Crystal record: Cd6S2Se3Te (Pm)

The starting structure is that of CdSe (F-43m), with 1/3 of the Se replaced by S and 1/6 of the Se replaced by Te in one ordered arrangement.

Method
r2SCAN: meta-GGA DFT (VASP), gave the structure
HSE06@PBE: hybrid DFT (GPAW), at the r2SCAN geometry
PBEsol: plane-wave DFT (VASP), relaxed for itself

Computing times, on virtual CPUs of a shared Intel Xeon server
Method | k-points | One run
r2SCAN (VASP) | 4×6×3 | not given
r2SCAN (GPAW) | 4×6×3 | 15 min on 8 CPUs
PBEsol (VASP) | 4×6×3 | not given
GLLB-SC (GPAW) | 4×6×3 | 3.9 min on 2 CPUs
HSE06@PBE (GPAW) | 2×4×2 | 3.5 min on 4 CPUs
One run is the wall time to compute the 12-atom cell from scratch, at fixed geometry with those k-points, plus any analysis of its bands, orbitals and charges, which differs between methods.

Spin-orbit coupling is left out of the properties listed below, though the crystal holds Te. The formation energy's elemental references include the S8 molecule.

Structure
The crystal is monoclinic (Pm). Its primitive cell in POSCAR format:
Cd6S2Se3Te
1.0
-0.0239 0 -7.4892
0 4.3352 0
10.5965 0 0.0063
S Se Cd Te
2 3 6 1
Direct
0.3368 0 0.9166
0.6619 0 0.5769
0.0016 0 0.2562
0.1716 0.5 0.5897
0.4971 0.5 0.2498
0.0213 0 0.0055
0.3437 0 0.673
0.6633 0 0.3347
0.4799 0.5 0.9997
0.8236 0.5 0.6463
0.1689 0.5 0.3406
0.8303 0.5 0.9109

Properties
Property | Method and value
Band gap (eV) | r2SCAN gives 0.81, HSE06@PBE gives 1.08, PBEsol gives 0.31
Formation energy (eV/atom) | r2SCAN gives −0.718, PBEsol gives −0.533
Volume per atom (Å³) | r2SCAN gives 28.67, PBEsol gives 27.95
Harmonic-mean electron mass (m_e) | r2SCAN gives 0.105, PBEsol gives 0.058
Harmonic-mean hole mass (m_e) | r2SCAN gives 0.30, PBEsol gives 0.16

In r2SCAN the gap is direct; the valence edge is mainly Te p.

Stability
At 0 K, the machine-learned potential PET-MAD-S 1.6 finds no imaginary vibration in a supercell of 24 atoms.